Relaxed structures: Hf3Ti2S10

In a sheet of Hf3Ti2S10, one S atom in 20 (site 3 of 5) was replaced by P, Cl or Se. All runs used one cell of 30 atoms, in which the atoms and the in-plane lattice relaxed.

A sheet of Hf3Ti2S10, relaxed in r2SCAN:
30
Lattice="15.5113 -0.0008 0 -0.8217 7.0981 0 0 0 15.9454" pbc="T T F"
S 1.07 0.124 6.533
S 13.23 1.533 6.507
S 9.859 2.94 6.544
S 0.659 3.673 6.533
S 12.819 5.082 6.507
S 9.449 6.489 6.544
S 7.128 0.827 6.616
S 4.017 2.263 6.575
S 6.717 4.376 6.616
S 3.606 5.812 6.575
Ti 9.11 1.06 7.924
Hf 11.951 3.183 7.947
Ti 8.699 4.609 7.924
Hf 11.54 6.732 7.947
Hf 3.15 0.365 7.998
Hf -0.205 1.775 7.973
Ti 5.99 2.488 8.022
Hf 2.739 3.914 7.998
Hf -0.616 5.324 7.973
Ti 5.58 6.037 8.022
S 7.972 2.721 9.329
S 7.562 6.27 9.329
S 5.241 0.608 9.401
S 11.083 1.285 9.371
S 1.871 2.015 9.439
S 14.031 3.424 9.412
S 4.83 4.157 9.401
S 10.673 4.834 9.371
S 1.46 5.564 9.439
S 13.62 6.973 9.412

A sheet of Hf3Ti2S10, relaxed in PBEsol:
30
Lattice="15.2649 -0.0021 0 -0.8093 6.9916 0 0 0 15.9454" pbc="T T F"
S 1.056 0.122 6.518
S 13.018 1.509 6.493
S 9.694 2.895 6.535
S 0.651 3.618 6.518
S 12.613 5.005 6.493
S 9.289 6.391 6.535
S 7.01 0.812 6.604
S 3.961 2.231 6.558
S 6.605 4.308 6.604
S 3.556 5.726 6.558
Ti 8.961 1.036 7.926
Hf 11.755 3.134 7.948
Ti 8.557 4.532 7.926
Hf 11.35 6.63 7.948
Hf 3.105 0.36 7.998
Hf -0.202 1.748 7.973
Ti 5.899 2.458 8.019
Hf 2.701 3.856 7.998
Hf -0.607 5.244 7.973
Ti 5.494 5.953 8.019
S 7.851 2.682 9.341
S 7.446 6.178 9.341
S 5.167 0.598 9.411
S 10.899 1.263 9.388
S 13.804 3.371 9.427
S 4.762 4.094 9.411
S 10.495 4.759 9.388
S 13.4 6.867 9.427
S 1.842 1.985 9.453
S 1.438 5.481 9.453

A sheet of Hf3Ti2S10, relaxed in r2SCAN+D3(BJ):
30
Lattice="15.4522 -0.001 0 -0.8187 7.0714 0 0 0 15.9454" pbc="T T F"
S 1.067 0.124 6.529
S 13.179 1.528 6.502
S 9.82 2.929 6.54
S 0.658 3.659 6.529
S 12.77 5.063 6.502
S 9.411 6.465 6.54
S 7.1 0.824 6.612
S 4.002 2.255 6.571
S 6.691 4.359 6.612
S 3.593 5.79 6.571
Ti 9.075 1.057 7.925
Hf 11.904 3.171 7.946
Ti 8.665 4.592 7.925
Hf 11.495 6.707 7.946
Hf 3.139 0.363 8
Hf -0.205 1.768 7.973
Ti 5.968 2.478 8.02
Hf 2.73 3.899 8
Hf -0.614 5.304 7.973
Ti 5.559 6.014 8.02
S 7.943 2.711 9.333
S 7.534 6.247 9.333
S 5.223 0.606 9.405
S 11.04 1.28 9.375
S 1.864 2.007 9.444
S 13.976 3.411 9.416
S 4.813 4.141 9.405
S 10.631 4.816 9.375
S 1.454 5.543 9.444
S 13.567 6.947 9.416

A sheet of Hf3Ti2S10, relaxed in HISS:
30
Lattice="15.4978 0.0035 0 -0.8191 7.0767 0 0 0 15.9454" pbc="T T F"
S 1.077 0.125 6.547
S 13.219 1.532 6.508
S 0.667 3.663 6.547
S 12.81 5.071 6.508
S 7.124 0.825 6.635
S 4.026 2.259 6.592
S 9.833 2.933 6.558
S 6.714 4.363 6.635
S 3.617 5.798 6.592
S 9.423 6.471 6.558
Ti 9.103 1.053 7.935
Hf 11.934 3.176 7.933
Ti 8.693 4.591 7.935
Hf 11.525 6.715 7.933
Hf 3.154 0.365 8.012
Hf -0.205 1.769 7.973
Ti 5.985 2.489 8.01
Hf 2.744 3.904 8.012
Hf -0.614 5.308 7.973
Ti 5.576 6.027 8.01
S 7.964 2.717 9.311
S 7.555 6.255 9.311
S 5.256 0.609 9.388
S 11.062 1.282 9.353
S 1.869 2.01 9.438
S 14.011 3.417 9.399
S 4.846 4.147 9.388
S 10.653 4.821 9.353
S 1.459 5.548 9.438
S 13.602 6.956 9.399

A sheet of Hf3Ti2S10, relaxed in HSE06:
30
Lattice="15.4854 0.0019 0 -0.8191 7.0771 0 0 0 15.9454" pbc="T T F"
S 1.075 0.125 6.532
S 13.208 1.531 6.498
S 9.827 2.931 6.543
S 0.665 3.663 6.532
S 12.798 5.069 6.498
S 9.418 6.469 6.543
S 7.115 0.826 6.621
S 4.024 2.259 6.579
S 6.706 4.365 6.621
S 3.614 5.798 6.579
Ti 9.092 1.058 7.926
Hf 11.925 3.175 7.938
Ti 8.682 4.597 7.926
Hf 11.515 6.713 7.938
Hf 3.151 0.366 8.007
Hf -0.205 1.769 7.973
Ti 5.984 2.482 8.019
Hf 2.741 3.904 8.007
Hf -0.614 5.308 7.973
Ti 5.574 6.021 8.019
S 7.96 2.714 9.324
S 7.551 6.253 9.324
S 5.248 0.61 9.402
S 11.052 1.281 9.367
S 1.868 2.01 9.448
S 14.001 3.416 9.413
S 4.839 4.148 9.402
S 10.643 4.82 9.367
S 1.459 5.548 9.448
S 13.592 6.954 9.413

P substituting for S (site 3 of 5) in a sheet of Hf3Ti2S10, 1 in 20, relaxed in r2SCAN:
30
Lattice="15.4897 0.0063 0 -0.8173 7.0568 0 0 0 15.9454" pbc="T T F"
S 1.053 0.122 6.526
S 13.203 1.531 6.525
S 3.996 2.251 6.516
S 9.87 2.933 6.548
S 0.644 3.652 6.527
S 12.796 5.058 6.527
S 3.605 5.781 6.536
S 9.447 6.457 6.544
S 7.14 0.81 6.58
S 6.727 4.374 6.581
Ti 9.082 1.083 7.942
Ti 8.681 4.548 7.944
Hf 3.159 0.371 7.968
Hf -0.204 1.76 7.985
Ti 6.015 2.48 7.952
Hf 11.94 3.171 7.989
Hf 2.747 3.89 7.966
Hf -0.609 5.297 7.988
Ti 5.568 6.002 8.014
Hf 11.503 6.696 7.968
S 5.24 0.609 9.379
S 11.059 1.285 9.409
S 1.886 2.007 9.429
P 7.933 2.705 9.394
S 14.024 3.413 9.44
S 4.831 4.135 9.378
S 10.651 4.807 9.409
S 1.481 5.537 9.428
S 7.519 6.235 9.356
S 13.608 6.941 9.434

P substituting for S (site 3 of 5) in a sheet of Hf3Ti2S10, 1 in 20, relaxed in PBEsol:
30
Lattice="15.2336 0.0061 0 -0.8039 6.9444 0 0 0 15.9454" pbc="T T F"
S 1.047 0.122 6.512
S 12.984 1.505 6.505
S 3.947 2.218 6.507
S 9.695 2.885 6.534
S 0.644 3.594 6.513
S 12.584 4.979 6.507
S 3.551 5.689 6.522
S 9.273 6.352 6.533
S 7.017 0.796 6.566
S 6.611 4.304 6.567
Ti 8.929 1.059 7.948
Hf 3.114 0.365 7.978
Hf 15.031 1.739 7.982
Ti 5.909 2.44 7.957
Hf 11.733 3.12 7.979
Hf 2.709 3.829 7.977
Ti 8.534 4.482 7.951
Hf -0.602 5.212 7.984
Ti 5.482 5.907 7.996
Hf 11.305 6.589 7.965
S 5.169 0.601 9.393
S 10.868 1.265 9.424
S 1.855 1.974 9.449
P 7.808 2.663 9.401
S 4.766 4.072 9.393
S 10.467 4.728 9.424
S 1.457 5.449 9.449
S 7.397 6.136 9.367
S 13.376 6.829 9.446
S 13.786 3.358 9.451

P substituting for S (site 3 of 5) in a sheet of Hf3Ti2S10, 1 in 20, relaxed in r2SCAN+D3(BJ):
30
Lattice="15.4308 0.0064 0 -0.8142 7.0297 0 0 0 15.9454" pbc="T T F"
S 1.052 0.121 6.522
S 13.153 1.525 6.519
S 3.983 2.243 6.514
S 9.83 2.92 6.543
S 0.643 3.637 6.523
S 12.748 5.038 6.521
S 3.592 5.759 6.533
S 9.409 6.432 6.54
S 7.112 0.806 6.576
S 6.701 4.356 6.577
Ti 9.048 1.077 7.944
Ti 8.647 4.534 7.945
Hf 3.147 0.37 7.97
Hf -0.204 1.755 7.984
Ti 5.991 2.473 7.954
Hf 11.891 3.159 7.986
Hf 2.739 3.875 7.969
Hf -0.607 5.275 7.988
Ti 5.547 5.984 8.009
Hf 11.461 6.67 7.966
S 5.222 0.606 9.384
S 11.016 1.28 9.412
S 1.879 1.998 9.434
P 7.904 2.696 9.398
S 13.969 3.399 9.443
S 4.814 4.119 9.384
S 10.61 4.788 9.412
S 1.476 5.515 9.434
S 7.492 6.211 9.36
S 13.554 6.913 9.436

P substituting for S (site 3 of 5) in a sheet of Hf3Ti2S10, 1 in 20, relaxed in HSE06:
30
Lattice="15.4319 0.0147 0 -0.8105 7.0565 0 0 0 15.9454" pbc="T T F"
S 1.045 0.12 6.54
S 13.15 1.537 6.544
S 3.984 2.25 6.505
S 0.642 3.649 6.543
S 12.745 5.066 6.545
S 3.6 5.778 6.532
S 9.409 6.464 6.547
S 7.117 0.805 6.555
S 9.821 2.935 6.559
S 6.705 4.38 6.555
Ti 9.042 1.077 7.924
Ti 5.999 2.49 7.9
Ti 8.637 4.563 7.934
Hf 3.154 0.371 7.969
Hf 15.228 1.775 8.007
Hf 11.886 3.178 8.006
Hf 2.747 3.89 7.974
Hf -0.606 5.295 8.011
Ti 5.552 6.014 7.986
Hf 11.457 6.702 7.993
S 7.493 6.242 9.329
S 5.256 0.621 9.354
S 10.984 1.294 9.417
S 1.898 2.007 9.441
P 7.904 2.718 9.374
S 4.861 4.129 9.358
S 10.589 4.811 9.417
S 1.497 5.538 9.44
S 13.971 3.421 9.464
S 13.557 6.949 9.459

Cl substituting for S (site 3 of 5) in a sheet of Hf3Ti2S10, 1 in 20, spin-polarized, relaxed in r2SCAN:
30
Lattice="15.5413 0.0016 0 -0.8222 7.0964 0 0 0 15.9454" pbc="T T F"
S 13.265 1.526 6.521
S 9.882 2.943 6.548
S 12.852 5.095 6.516
S 9.518 6.497 6.497
S 1.076 0.127 6.56
S 7.161 0.853 6.61
S 3.993 2.261 6.571
S 0.665 3.671 6.553
S 6.757 4.354 6.614
S 3.576 5.806 6.574
Ti 9.18 0.96 7.872
Hf 11.94 3.178 7.927
Ti 8.748 4.714 7.87
Ti 5.606 6.044 7.941
Hf 3.143 0.344 8.042
Hf -0.198 1.788 7.992
Ti 5.869 2.472 7.966
Hf 2.742 3.933 8.049
Hf 14.916 5.309 7.979
Hf 11.621 6.743 7.993
S 7.592 6.273 9.306
S 5.254 0.617 9.385
S 11.095 1.283 9.368
Cl 7.978 2.721 9.373
S 14.05 3.428 9.416
S 4.846 4.147 9.388
S 10.681 4.836 9.364
S 13.656 6.972 9.444
S 1.866 2.013 9.466
S 1.456 5.562 9.478

Cl substituting for S (site 3 of 5) in a sheet of Hf3Ti2S10, 1 in 20, spin-polarized, relaxed in PBEsol:
30
Lattice="15.272 0 0 -0.8087 6.9812 0 0 0 15.9454" pbc="T T F"
S 1.063 0.126 6.539
S 13.03 1.5 6.502
S 9.697 2.892 6.539
S 0.657 3.611 6.532
S 12.625 5.01 6.497
S 9.34 6.39 6.489
S 7.037 0.838 6.592
S 3.932 2.225 6.551
S 6.639 4.281 6.597
S 3.526 5.712 6.556
Ti 9.019 0.952 7.89
Hf 11.731 3.126 7.931
Ti 8.597 4.628 7.888
Ti 5.513 5.946 7.937
Hf 3.091 0.341 8.038
Hf -0.197 1.756 7.988
Ti 5.78 2.433 7.958
Hf 2.695 3.866 8.045
Hf 14.654 5.223 7.978
Hf 11.406 6.631 7.988
S 7.455 6.171 9.326
S 5.179 0.608 9.394
S 10.894 1.261 9.393
Cl 7.84 2.676 9.38
S 13.803 3.371 9.433
S 4.776 4.081 9.396
S 10.487 4.754 9.39
S 1.833 1.98 9.481
S 1.432 5.472 9.493
S 13.415 6.856 9.459

Cl substituting for S (site 3 of 5) in a sheet of Hf3Ti2S10, 1 in 20, spin-polarized, relaxed in r2SCAN+D3(BJ):
30
Lattice="15.4806 0.0016 0 -0.819 7.0684 0 0 0 15.9454" pbc="T T F"
S 13.212 1.52 6.517
S 9.842 2.931 6.543
S 0.663 3.656 6.549
S 12.801 5.075 6.512
S 9.478 6.471 6.494
S 1.072 0.126 6.556
S 7.133 0.849 6.604
S 3.979 2.253 6.566
S 6.729 4.337 6.607
S 3.564 5.783 6.57
Ti 9.144 0.96 7.873
Hf 11.896 3.166 7.928
Ti 8.714 4.692 7.872
Ti 5.583 6.022 7.943
Hf 3.134 0.344 8.042
Hf -0.197 1.78 7.992
Ti 5.851 2.466 7.96
Hf 2.732 3.916 8.049
Hf 14.858 5.29 7.98
Hf 11.573 6.715 7.992
S 7.561 6.248 9.311
S 5.236 0.615 9.389
S 11.049 1.278 9.373
Cl 7.947 2.71 9.375
S 13.993 3.414 9.421
S 4.829 4.13 9.392
S 10.638 4.816 9.37
S 13.601 6.944 9.449
S 1.858 2.005 9.47
S 1.45 5.54 9.483

Cl substituting for S (site 3 of 5) in a sheet of Hf3Ti2S10, 1 in 20, spin-polarized, relaxed in HSE06 (doubtful):
30
Lattice="15.5209 0.0015 0 -0.8212 7.0742 0 0 0 15.9454" pbc="T T F"
S 13.244 1.521 6.512
S 0.667 3.659 6.547
S 12.832 5.078 6.507
S 9.488 6.472 6.502
S 1.077 0.128 6.553
S 7.149 0.849 6.621
S 4.005 2.258 6.569
S 9.844 2.931 6.555
S 6.741 4.346 6.62
S 3.585 5.791 6.573
Ti 9.165 0.954 7.879
Hf 11.922 3.166 7.921
Ti 8.734 4.696 7.877
Ti 5.601 6.032 7.945
Hf 3.148 0.348 8.038
Hf -0.195 1.781 7.99
Ti 5.873 2.47 7.976
Hf 2.747 3.919 8.046
Hf 14.902 5.294 7.977
Hf 11.602 6.72 7.986
S 7.584 6.249 9.306
S 5.258 0.613 9.386
S 11.07 1.275 9.367
Cl 7.969 2.711 9.375
S 14.024 3.416 9.415
S 4.851 4.137 9.388
S 10.656 4.819 9.363
S 13.634 6.948 9.444
S 1.864 2.008 9.467
S 1.454 5.546 9.478

Se substituting for S (site 3 of 5) in a sheet of Hf3Ti2S10, 1 in 20, relaxed in r2SCAN:
30
Lattice="15.5424 0.0042 0 -0.8211 7.1132 0 0 0 15.9454" pbc="T T F"
S 1.072 0.12 6.517
S 13.259 1.544 6.495
S 0.66 3.683 6.518
S 12.844 5.099 6.495
S 9.479 6.503 6.547
S 7.149 0.841 6.627
S 4.007 2.263 6.564
S 9.873 2.948 6.561
S 6.74 4.39 6.636
S 3.627 5.818 6.573
Ti 9.162 1.093 7.899
Hf 11.98 3.199 7.939
Ti 8.704 4.691 7.948
Hf 11.581 6.751 7.943
Hf 3.15 0.363 7.986
Hf 15.335 1.783 7.951
Ti 6.017 2.457 7.95
Hf 2.74 3.919 7.99
Hf -0.611 5.333 7.955
Ti 5.551 6.013 8.079
S 7.576 6.283 9.336
S 5.236 0.607 9.392
S 11.121 1.298 9.362
S 1.873 2.015 9.422
S 14.069 3.435 9.395
S 4.818 4.169 9.401
S 10.718 4.858 9.367
S 1.454 5.574 9.424
S 13.659 6.996 9.397
Se 7.975 2.713 9.51

Se substituting for S (site 3 of 5) in a sheet of Hf3Ti2S10, 1 in 20, relaxed in PBEsol:
30
Lattice="15.2928 0.0065 0 -0.8068 7.0037 0 0 0 15.9454" pbc="T T F"
S 1.061 0.116 6.509
S 13.051 1.521 6.48
S 9.71 2.899 6.542
S 0.655 3.629 6.509
S 12.639 5.027 6.481
S 9.321 6.401 6.532
S 7.028 0.827 6.607
S 3.943 2.228 6.552
S 6.627 4.329 6.617
S 3.579 5.726 6.56
Ti 9.013 1.082 7.894
Ti 5.931 2.415 7.94
Hf 11.779 3.152 7.932
Ti 8.555 4.633 7.942
Hf 11.394 6.646 7.945
Hf 3.104 0.361 7.993
Hf 15.086 1.76 7.955
Hf 2.706 3.859 8
Hf -0.596 5.25 7.962
Ti 5.462 5.919 8.075
S 7.465 6.184 9.345
S 5.168 0.606 9.402
S 10.927 1.285 9.374
S 1.846 1.982 9.445
S 13.837 3.381 9.412
S 4.755 4.109 9.414
S 10.537 4.782 9.38
S 1.431 5.488 9.447
S 13.433 6.891 9.417
Se 7.846 2.666 9.519

Se substituting for S (site 3 of 5) in a sheet of Hf3Ti2S10, 1 in 20, relaxed in r2SCAN+D3(BJ):
30
Lattice="15.4845 0.004 0 -0.8181 7.0856 0 0 0 15.9454" pbc="T T F"
S 1.068 0.12 6.513
S 13.209 1.538 6.491
S 0.659 3.669 6.513
S 12.795 5.079 6.491
S 9.441 6.477 6.544
S 7.122 0.837 6.624
S 3.994 2.255 6.56
S 9.834 2.936 6.56
S 6.715 4.372 6.632
S 3.616 5.797 6.567
Ti 9.124 1.084 7.905
Hf 11.933 3.186 7.939
Ti 8.674 4.67 7.947
Hf 11.538 6.725 7.943
Hf 3.139 0.362 7.985
Hf 15.277 1.777 7.95
Ti 5.993 2.452 7.954
Hf 2.731 3.905 7.988
Hf -0.609 5.313 7.954
Ti 5.533 5.993 8.075
S 7.55 6.257 9.34
S 5.217 0.605 9.396
S 11.079 1.292 9.368
S 1.867 2.008 9.425
S 14.016 3.421 9.398
S 4.802 4.154 9.404
S 10.677 4.839 9.372
S 1.45 5.552 9.427
S 13.607 6.969 9.401
Se 7.945 2.703 9.515

Se substituting for S (site 3 of 5) in a sheet of Hf3Ti2S10, 1 in 20, relaxed in HISS:
30
Lattice="15.5311 0.0039 0 -0.8206 7.0905 0 0 0 15.9454" pbc="T T F"
S 1.077 0.123 6.524
S 13.246 1.538 6.497
S 0.667 3.671 6.524
S 12.834 5.077 6.497
S 4.027 2.264 6.581
S 9.84 2.938 6.583
S 3.632 5.81 6.579
S 9.455 6.485 6.562
S 7.144 0.839 6.656
S 6.738 4.365 6.655
Ti 9.14 1.037 7.936
Hf -0.206 1.773 7.948
Hf 11.963 3.184 7.931
Ti 8.719 4.626 7.943
Hf -0.615 5.316 7.949
Hf 11.564 6.729 7.93
Hf 3.152 0.364 7.991
Ti 5.976 2.486 8.011
Hf 2.744 3.912 7.992
Ti 5.579 6.035 8.015
S 7.566 6.267 9.319
S 5.244 0.6 9.382
S 11.108 1.283 9.351
S 1.87 2.014 9.414
S 14.052 3.425 9.381
S 4.832 4.162 9.382
S 10.699 4.838 9.352
S 1.457 5.559 9.414
S 13.645 6.971 9.381
Se 7.979 2.722 9.501

Se substituting for S (site 3 of 5) in a sheet of Hf3Ti2S10, 1 in 20, relaxed in HSE06:
30
Lattice="15.5175 0.004 0 -0.8199 7.0883 0 0 0 15.9454" pbc="T T F"
S 1.075 0.123 6.513
S 13.234 1.541 6.487
S 0.666 3.67 6.513
S 12.822 5.08 6.487
S 9.446 6.481 6.549
S 7.136 0.837 6.638
S 4.022 2.257 6.566
S 9.835 2.936 6.569
S 6.731 4.366 6.642
S 3.632 5.802 6.569
Ti 9.133 1.066 7.922
Hf 11.954 3.186 7.935
Ti 8.701 4.65 7.943
Hf 11.553 6.729 7.934
Hf 3.152 0.362 7.99
Hf -0.205 1.773 7.951
Ti 5.989 2.465 7.983
Hf 2.742 3.909 7.991
Hf -0.614 5.316 7.951
Ti 5.565 6.01 8.044
S 7.562 6.263 9.33
S 5.242 0.601 9.393
S 11.093 1.289 9.364
S 1.871 2.009 9.427
S 14.04 3.425 9.396
S 4.829 4.158 9.395
S 10.685 4.841 9.366
S 1.456 5.553 9.428
S 13.632 6.97 9.397
Se 7.968 2.713 9.511
